Relaxed structures: HfWZn4

One point defect at a time was put into HfWZn4: Hf-on-Zn antisite; W vacancy; Zn-on-W antisite. The perfect cell has 24 atoms. Its lattice was held, and the atoms relaxed.

A neutral Hf-on-Zn antisite in HfWZn4 (F-43m), 24-atom cell, relaxed in r2SCAN (VASP):
{"group": "R3m", "cell": {"a": 9.988, "c": 12.233}, "sites": [["Hf", "3a", 0, 0, 0.003], ["Hf", "3a", 0, 0, 0.6233], ["Hf", "9b", 0.0041, 0.5021, 0.9998], ["W", "3a", 0, 0, 0.2482], ["W", "9b", 0.0027, 0.5013, 0.2518], ["Zn", "9b", 0.001, 0.5005, 0.6244], ["Zn", "9b", 0.085, 0.1701, 0.799], ["Zn", "9b", 0.1689, 0.0844, 0.4497], ["Zn", "18c", 0.0845, 0.4169, 0.7919]]}

A neutral Hf-on-Zn antisite in HfWZn4 (F-43m), 24-atom cell, relaxed in PBEsol (GPAW):
{"group": "R3m", "cell": {"a": 9.931, "c": 12.164}, "sites": [["Hf", "3a", 0, 0, 0.003], ["Hf", "3a", 0, 0, 0.6234], ["Hf", "9b", 0.0037, 0.5018, 0.9996], ["W", "3a", 0, 0, 0.248], ["W", "9b", 0.0027, 0.5014, 0.2519], ["Zn", "9b", 0.0009, 0.5005, 0.6244], ["Zn", "9b", 0.0849, 0.1699, 0.7994], ["Zn", "9b", 0.1688, 0.0844, 0.4494], ["Zn", "18c", 0.0845, 0.4168, 0.7919]]}

A neutral W vacancy in HfWZn4 (F-43m), 24-atom cell, relaxed in r2SCAN (VASP):
{"group": "P-43m", "cell": {"a": 7.063}, "sites": [["Hf", "4e", 0.2501, 0.2501, 0.7499], ["W", "3d", 0, 0, 0.5], ["Zn", "4e", 0.1247, 0.1247, 0.1247], ["Zn", "12i", 0.1213, 0.372, 0.372]]}

A neutral W vacancy in HfWZn4 (F-43m), 24-atom cell, relaxed in PBEsol (GPAW):
{"group": "P-43m", "cell": {"a": 7.023}, "sites": [["Hf", "4e", 0.2509, 0.2509, 0.7491], ["W", "3d", 0, 0, 0.5], ["Zn", "4e", 0.1246, 0.1246, 0.1246], ["Zn", "12i", 0.1211, 0.3718, 0.3718]]}

A neutral Zn-on-W antisite in HfWZn4 (F-43m), 24-atom cell, relaxed in r2SCAN (VASP):
{"group": "P-43m", "cell": {"a": 7.063}, "sites": [["Hf", "4e", 0.2486, 0.2486, 0.7514], ["W", "3d", 0, 0, 0.5], ["Zn", "1b", 0.5, 0.5, 0.5], ["Zn", "4e", 0.1253, 0.1253, 0.1253], ["Zn", "12i", 0.1198, 0.3721, 0.3721]]}

A neutral Zn-on-W antisite in HfWZn4 (F-43m), 24-atom cell, relaxed in PBEsol (GPAW):
{"group": "P-43m", "cell": {"a": 7.023}, "sites": [["Hf", "4e", 0.2491, 0.2491, 0.7509], ["W", "3d", 0, 0, 0.5], ["Zn", "1b", 0.5, 0.5, 0.5], ["Zn", "4e", 0.1251, 0.1251, 0.1251], ["Zn", "12i", 0.1197, 0.3719, 0.3719]]}
